Relaxed structures: WTe2

The amount of I in WTe2 was varied, by putting it in place of one Te atom (site 1 of 4) in cells of 24 and 12 atoms. In each cell the atoms and the lattice relaxed.

I substituting for Te (site 1 of 4) in WTe2 (Pmn21), 6.25% I, relaxed in PBE+D3(BJ) (VASP):
24
Lattice="6.9929 0 0 3.4964 -6.2446 -0.0219 -3.4964 -0.0424 -13.8214" pbc="T T T"
W 5.245 -3.651 -13.79
W 3.682 -5.905 -13.617
W 6.807 -5.905 -13.617
Te 0.064 -2.136 -12.233
Te 3.433 -2.136 -12.233
Te 1.748 -5.371 -11.734
Te 5.245 -5.183 -11.54
Te 1.748 -2 -8.922
Te 5.245 -2 -8.921
Te 3.489 -5.093 -8.288
Te 7.001 -5.093 -8.288
W 0.001 -2.627 -6.939
W 3.495 -2.627 -6.939
W 1.748 -0.403 -6.716
W 5.245 -0.409 -6.699
Te 1.748 -4.182 -5.38
Te 5.245 -4.187 -5.375
Te 0.006 -1.037 -4.726
Te 3.49 -1.037 -4.726
Te 3.46 -4.256 -2.003
Te 7.029 -4.256 -2.003
Te 5.245 -1.201 -1.418
I 1.748 -1.087 -1.283
W 5.245 -3.696 -0.047

I substituting for Te (site 1 of 4) in WTe2 (Pmn21), 12.5% I, relaxed in PBE+D3(BJ) (VASP) (doubtful):
12
Lattice="3.4847 0 0 0 6.2599 0.1867 0 0.3969 13.9597" pbc="T T T"
W 1.742 2.663 0.111
W 0 0.452 0.24
Te 0 4.179 1.748
Te 1.742 1.027 2.249
Te 1.742 4.464 5.106
Te 0 1.367 5.639
W 0 3.791 7.075
W 1.742 6.02 7.343
Te 1.742 2.184 8.595
Te 0 5.346 9.308
Te 0 2.493 12.039
I 1.742 5.594 12.73
